Relaxed structures: NbB2

In NbB2, a fraction x of the Nb atoms was replaced by V. Every composition used one cell of 9 atoms with 3 of these sites, and the atoms and the lattice relaxed.

Nb2VB6 (R-3m), relaxed in PBE (ABINIT):
{"group": "R-3m", "cell": {"a": 5.323, "c": 9.764}, "sites": [["B", "18g", 0, 0.336, 0.5], ["Nb", "6c", 0, 0, 0.3351], ["V", "3a", 0, 0, 0]]}

NbV2B6 (R-3m), relaxed in PBE (ABINIT):
{"group": "R-3m", "cell": {"a": 5.26, "c": 9.456}, "sites": [["B", "18g", 0, 0.3303, 0.5], ["Nb", "3a", 0, 0, 0], ["V", "6c", 0, 0, 0.3311]]}
